Relaxed structures: Al4HfZrC5

One point defect at a time was put into Al4HfZrC5: C vacancy (site 3 of 5); Hf-on-Al antisite (site 2 of 4). The perfect cell has 33 atoms. Its lattice was held, and the atoms relaxed.

A neutral C vacancy (site 3 of 5) in Al4HfZrC5 (R3m), 33-atom cell, relaxed in PBEsol (VASP):
32
Lattice="-4.9814 -2.876 0 4.9814 -2.876 0 1.6605 0.9587 13.5841" pbc="T T T"
Zr 0 -3.727 1.363
Zr -1.754 -1.012 1.363
Zr 1.754 -1.013 1.363
C -3.321 -1.917 2.696
C 0 -1.918 2.697
C 3.321 -1.917 2.697
Al -1.661 -2.876 3.63
Al 1.66 -2.877 3.63
Al 0 0 3.593
C 0.001 0 5.534
C -1.661 -2.876 5.554
C 1.66 -2.877 5.554
Al -3.324 -1.919 5.87
Al 0 -1.914 5.87
Al 3.324 -1.919 5.87
Al -1.664 -2.874 7.715
Al 1.661 -2.88 7.715
Al 0.004 0.002 7.715
C 0 -1.916 8.04
C 3.322 -1.918 8.04
C -3.321 -1.918 8.06
Al -3.321 -1.918 9.999
Al 0 -1.917 9.959
Al 3.322 -1.917 9.959
C -1.664 -2.874 10.91
C 1.661 -2.88 10.91
C 0.004 0.002 10.912
Hf -0.099 -3.777 12.213
Hf 1.661 -1.073 12.213
Hf -1.562 -0.902 12.213
C 0 -1.917 13.55
C 3.321 -1.918 13.55

A neutral Hf-on-Al antisite (site 2 of 4) in Al4HfZrC5 (R3m), 33-atom cell, relaxed in PBEsol (VASP):
33
Lattice="-4.9814 -2.876 0 4.9814 -2.876 0 1.6605 0.9587 13.5841" pbc="T T T"
Zr 0 -3.836 1.323
Zr -1.66 -0.958 1.311
Zr 1.66 -0.958 1.323
C -3.326 -1.92 2.738
C 0.001 -1.913 2.738
C 3.325 -1.919 2.738
Al -1.66 -2.875 3.578
Al 1.662 -2.877 3.578
Al -0.001 -0.001 3.596
C -1.66 -2.876 5.527
C 1.661 -2.876 5.527
C 0 0 5.603
Al 0 -1.954 5.805
Al -3.289 -1.899 5.805
Al 3.289 -1.899 5.805
Al -1.66 -2.876 7.682
Al 1.661 -2.876 7.682
Hf 0 0 7.812
C 0 -2.052 8.073
C -3.205 -1.85 8.073
C 3.204 -1.85 8.073
Al 0 -1.98 10.02
Al -3.267 -1.886 10.019
Al 3.267 -1.886 10.02
C 0 0 10.781
C -1.66 -2.876 10.907
C 1.661 -2.876 10.907
Hf 0 -3.834 12.267
Hf -1.661 -0.959 12.267
Hf 1.661 -0.959 12.267
C -3.321 -1.917 13.556
C 0 -1.918 13.557
C 3.321 -1.917 13.557
